Trigonal TaMo2N3 from first principles

This crystal was built from TaMo2N3 (P-6m2; itself made from MoN by substitution) by rearranging the Mo and Ta atoms into a pattern of space group P-3m1.

How was it computed?
The geometry is from PBEsol (VASP, 520 eV cutoff) under symmetry constraints. Values from PBE+SOC (our DFT code) and the machine-learned potential PET-MAD-S 1.6 follow a separate relaxation.

Computing times, on virtual CPUs of a shared Intel Xeon (Granite Rapids) server
Method | k-points | One run
PBEsol (VASP) | 13×13×2 | not given
PBE+SOC (our DFT code) | 13×13×2 | 90 s on 2 CPUs
r2SCAN (our DFT code) | 13×13×2 | 42 s on 1 CPU
PET-MAD-S 1.6 | n/a | under 1 s on 1 CPU
One run is the wall time to compute the 12-atom cell from scratch, at fixed geometry with those k-points, plus any analysis of its bands, orbitals and charges, which differs between methods.

The density of states is a broadened average over interpolated bands, and can be 20% or more from the value at the Fermi level itself. The k-mesh alone can make changes of about 3% in the density of states, so its trend here is hardly resolved.

Where are the atoms?
The crystal is trigonal (P-3m1). Its primitive cell in POSCAR format:
TaMo2N3
1.0
0 1.4287 -2.4746
0 1.4287 2.4746
17.1086 0 0
N Mo Ta
6 4 2
Direct
0.6667 0.3333 0.8294
0.3333 0.6667 0.9986
0.6667 0.3333 0.1638
0.3333 0.6667 0.3285
0.6667 0.3333 0.4937
0.3333 0.6667 0.6629
0 0 0.7462
0 0 0.2462
0 0 0.4097
0 0 0.0827
0 0 0.5781
0 0 0.9143

What does the calculation predict?
Formation energy (eV/atom): PBEsol gives −0.798, PBE+SOC gives −0.554, PET-MAD-S 1.6 gives −0.706
Volume per atom (Å³): PBEsol gives 10.08, PBE+SOC gives 10.35, PET-MAD-S 1.6 gives 10.28
Bulk modulus (GPa): PET-MAD-S 1.6 gives 291
Density of states within 0.4 eV of E_F (states/eV per atom): PBEsol gives 0.42, PBE+SOC gives 0.43

It has no band gap in PBEsol, and the states at the Fermi level are mainly Mo d and Ta d. Local-orbital PBEsol in the program SIESTA disagrees on the formation energy, giving −1.008 eV/atom.

What is known of its stability?
At 0 K, PET-MAD-S 1.6 finds it unstable, with imaginary vibration in a supercell of 48 atoms (down to 211i cm⁻¹).